Relaxed structures: CV2

In CV2, one V atom in 18 was replaced by Y, Re or Ir. All runs used one cell of 27 atoms, in which the atoms and the lattice relaxed.

Y substituting for V in CV2 (P-3m1), 1 in 18, relaxed in r2SCAN:
{"group": "R3m", "cell": {"a": 8.751, "c": 13.699}, "sites": [["C", "9b", 0.2181, 0.4363, 0.7797], ["C", "9b", 0.2208, 0.1104, 0.7779], ["C", "9b", 0.2213, 0.1106, 0.4472], ["V", "3a", 0, 0, 0.3651], ["V", "3a", 0, 0, 0.6935], ["V", "9b", 0.103, 0.5515, 0.523], ["V", "9b", 0.1079, 0.5539, 0.1984], ["V", "9b", 0.111, 0.2219, 0.1958], ["V", "18c", 0.0031, 0.3411, 0.0281], ["Y", "3a", 0, 0, 0.0062]]}

Y substituting for V in CV2 (P-3m1), 1 in 18, relaxed in PBEsol:
{"group": "R3m", "cell": {"a": 8.693, "c": 13.615}, "sites": [["C", "9b", 0.2187, 0.4375, 0.7789], ["C", "9b", 0.2207, 0.1104, 0.7782], ["C", "9b", 0.2213, 0.1107, 0.4474], ["V", "3a", 0, 0, 0.3655], ["V", "3a", 0, 0, 0.694], ["V", "9b", 0.1032, 0.5516, 0.5231], ["V", "9b", 0.1079, 0.554, 0.1981], ["V", "9b", 0.1106, 0.2213, 0.1954], ["V", "18c", 0.003, 0.3412, 0.0286], ["Y", "3a", 0, 0, 0.0053]]}

Y substituting for V in CV2 (P-3m1), 1 in 18, relaxed in r2SCAN+SOC:
{"group": "R3m", "cell": {"a": 8.752, "c": 13.693}, "sites": [["C", "9b", 0.2182, 0.4363, 0.4464], ["C", "9b", 0.2208, 0.1104, 0.4444], ["C", "9b", 0.2212, 0.1106, 0.114], ["V", "3a", 0, 0, 0.032], ["V", "3a", 0, 0, 0.36], ["V", "9b", 0.1031, 0.5516, 0.1896], ["V", "9b", 0.1077, 0.5538, 0.8651], ["V", "9b", 0.111, 0.2219, 0.8626], ["V", "18c", 0.0033, 0.3411, 0.6948], ["Y", "3a", 0, 0, 0.6729]]}

Y substituting for V in CV2 (P-3m1), 1 in 18, relaxed in HSE06:
{"group": "R3m", "cell": {"a": 8.676, "c": 13.595}, "sites": [["C", "9b", 0.2175, 0.4351, 0.4468], ["C", "9b", 0.2208, 0.1104, 0.444], ["C", "9b", 0.2213, 0.1106, 0.1141], ["V", "3a", 0, 0, 0.0319], ["V", "3a", 0, 0, 0.359], ["V", "9b", 0.1036, 0.5518, 0.1896], ["V", "9b", 0.1076, 0.5538, 0.8655], ["V", "9b", 0.111, 0.222, 0.8632], ["V", "18c", 0.0035, 0.3409, 0.6944], ["Y", "3a", 0, 0, 0.6735]]}

Y substituting for V in CV2 (P-3m1), 1 in 18, relaxed in HISS:
{"group": "R3m", "cell": {"a": 8.645, "c": 13.477}, "sites": [["C", "9b", 0.217, 0.4341, 0.4476], ["C", "9b", 0.2209, 0.1105, 0.4433], ["C", "9b", 0.2212, 0.1106, 0.1139], ["V", "3a", 0, 0, 0.0311], ["V", "3a", 0, 0, 0.3569], ["V", "9b", 0.1039, 0.552, 0.1897], ["V", "9b", 0.108, 0.554, 0.8663], ["V", "9b", 0.1111, 0.5555, 0.5313], ["V", "18c", 0.0031, 0.3403, 0.6936], ["Y", "3a", 0, 0, 0.6738]]}

Re substituting for V in CV2 (P-3m1), 1 in 18, relaxed in r2SCAN:
{"group": "R3m", "cell": {"a": 8.655, "c": 13.483}, "sites": [["C", "9b", 0.2208, 0.4415, 0.7792], ["C", "9b", 0.2222, 0.4443, 0.1109], ["C", "9b", 0.2222, 0.4444, 0.4443], ["Re", "3a", 0, 0, 0.0252], ["V", "3a", 0, 0, 0.3601], ["V", "3a", 0, 0, 0.6925], ["V", "9b", 0.1099, 0.5549, 0.863], ["V", "9b", 0.1106, 0.2213, 0.8622], ["V", "9b", 0.1108, 0.2215, 0.5286], ["V", "18c", 0.0001, 0.3336, 0.0263]]}

Re substituting for V in CV2 (P-3m1), 1 in 18, relaxed in PBEsol:
{"group": "R3m", "cell": {"a": 8.605, "c": 13.415}, "sites": [["C", "9b", 0.2207, 0.4414, 0.7793], ["C", "9b", 0.2222, 0.4443, 0.111], ["C", "9b", 0.2222, 0.4444, 0.4442], ["Re", "3a", 0, 0, 0.0255], ["V", "3a", 0, 0, 0.3603], ["V", "3a", 0, 0, 0.6925], ["V", "9b", 0.1099, 0.5549, 0.8628], ["V", "9b", 0.1104, 0.2209, 0.8619], ["V", "9b", 0.1108, 0.2216, 0.5284], ["V", "18c", 0.0001, 0.3337, 0.0265]]}

Re substituting for V in CV2 (P-3m1), 1 in 18, relaxed in r2SCAN+SOC:
{"group": "R3m", "cell": {"a": 8.655, "c": 13.483}, "sites": [["C", "9b", 0.2208, 0.4415, 0.4459], ["C", "9b", 0.2222, 0.4443, 0.7776], ["C", "9b", 0.2222, 0.4444, 0.1109], ["Re", "3a", 0, 0, 0.6919], ["V", "3a", 0, 0, 0.0267], ["V", "3a", 0, 0, 0.3591], ["V", "9b", 0.1099, 0.555, 0.5298], ["V", "9b", 0.1106, 0.2213, 0.5288], ["V", "9b", 0.1108, 0.2216, 0.1953], ["V", "18c", 0.0001, 0.3336, 0.6929]]}

Re substituting for V in CV2 (P-3m1), 1 in 18, relaxed in HSE06:
{"group": "R3m", "cell": {"a": 8.588, "c": 13.356}, "sites": [["C", "9b", 0.2203, 0.4406, 0.7794], ["C", "9b", 0.2221, 0.4442, 0.1109], ["C", "9b", 0.2222, 0.4444, 0.4443], ["Re", "3a", 0, 0, 0.0246], ["V", "3a", 0, 0, 0.3599], ["V", "3a", 0, 0, 0.6923], ["V", "9b", 0.1099, 0.555, 0.8632], ["V", "9b", 0.1107, 0.2214, 0.8626], ["V", "9b", 0.1108, 0.2215, 0.5288], ["V", "18c", 0.0002, 0.3333, 0.3592]]}

Re substituting for V in CV2 (P-3m1), 1 in 18, relaxed in HISS:
{"group": "R3m", "cell": {"a": 8.547, "c": 13.261}, "sites": [["C", "9b", 0.2202, 0.4403, 0.7797], ["C", "9b", 0.2222, 0.4444, 0.111], ["C", "9b", 0.2222, 0.1111, 0.7774], ["Re", "3a", 0, 0, 0.0241], ["V", "3a", 0, 0, 0.3587], ["V", "3a", 0, 0, 0.6911], ["V", "9b", 0.1102, 0.5551, 0.8643], ["V", "9b", 0.1107, 0.2213, 0.5298], ["V", "9b", 0.111, 0.222, 0.8631], ["V", "18c", 0, 0.333, 0.6917]]}

Ir substituting for V in CV2 (P-3m1), 1 in 18, relaxed in r2SCAN:
{"group": "R3m", "cell": {"a": 8.66, "c": 13.454}, "sites": [["C", "9b", 0.2189, 0.4377, 0.4475], ["C", "9b", 0.2215, 0.4431, 0.7774], ["C", "9b", 0.2222, 0.4443, 0.1105], ["Ir", "3a", 0, 0, 0.6903], ["V", "3a", 0, 0, 0.0277], ["V", "3a", 0, 0, 0.3585], ["V", "9b", 0.1096, 0.2192, 0.5292], ["V", "9b", 0.1107, 0.2213, 0.1946], ["V", "9b", 0.1108, 0.5554, 0.5295], ["V", "18c", 0.0022, 0.3348, 0.3596]]}

Ir substituting for V in CV2 (P-3m1), 1 in 18, relaxed in PBEsol:
{"group": "R3m", "cell": {"a": 8.61, "c": 13.376}, "sites": [["C", "9b", 0.2189, 0.4379, 0.4473], ["C", "9b", 0.2216, 0.4431, 0.7775], ["C", "9b", 0.2221, 0.4442, 0.1103], ["Ir", "3a", 0, 0, 0.6909], ["V", "3a", 0, 0, 0.0279], ["V", "3a", 0, 0, 0.3586], ["V", "9b", 0.1093, 0.2185, 0.5289], ["V", "9b", 0.1106, 0.2212, 0.1945], ["V", "9b", 0.1108, 0.5554, 0.5293], ["V", "18c", 0.002, 0.3348, 0.3599]]}

Ir substituting for V in CV2 (P-3m1), 1 in 18, relaxed in r2SCAN+SOC:
{"group": "R3m", "cell": {"a": 8.661, "c": 13.446}, "sites": [["C", "9b", 0.2189, 0.4377, 0.4474], ["C", "9b", 0.2216, 0.4431, 0.7774], ["C", "9b", 0.2222, 0.4443, 0.1104], ["Ir", "3a", 0, 0, 0.6903], ["V", "3a", 0, 0, 0.0277], ["V", "3a", 0, 0, 0.3584], ["V", "9b", 0.1096, 0.2192, 0.5292], ["V", "9b", 0.1107, 0.2213, 0.1947], ["V", "9b", 0.1108, 0.5554, 0.5295], ["V", "18c", 0.0021, 0.3348, 0.3596]]}

Ir substituting for V in CV2 (P-3m1), 1 in 18, relaxed in HSE06:
{"group": "R3m", "cell": {"a": 8.594, "c": 13.331}, "sites": [["C", "9b", 0.2183, 0.4366, 0.781], ["C", "9b", 0.2216, 0.4432, 0.1107], ["C", "9b", 0.2222, 0.1111, 0.777], ["Ir", "3a", 0, 0, 0.0244], ["V", "3a", 0, 0, 0.3611], ["V", "3a", 0, 0, 0.6914], ["V", "9b", 0.1097, 0.2194, 0.8627], ["V", "9b", 0.1104, 0.5552, 0.863], ["V", "9b", 0.1108, 0.2216, 0.5281], ["V", "18c", 0.0023, 0.3351, 0.6926]]}

Ir substituting for V in CV2 (P-3m1), 1 in 18, relaxed in HISS:
{"group": "R3m", "cell": {"a": 8.558, "c": 13.218}, "sites": [["C", "9b", 0.218, 0.4359, 0.7816], ["C", "9b", 0.2215, 0.4431, 0.1106], ["C", "9b", 0.2222, 0.1111, 0.7767], ["Ir", "3a", 0, 0, 0.0259], ["V", "3a", 0, 0, 0.3599], ["V", "3a", 0, 0, 0.6899], ["V", "9b", 0.11, 0.555, 0.8642], ["V", "9b", 0.1102, 0.2205, 0.863], ["V", "9b", 0.1108, 0.2216, 0.5291], ["V", "18c", 0.0025, 0.3349, 0.6914]]}
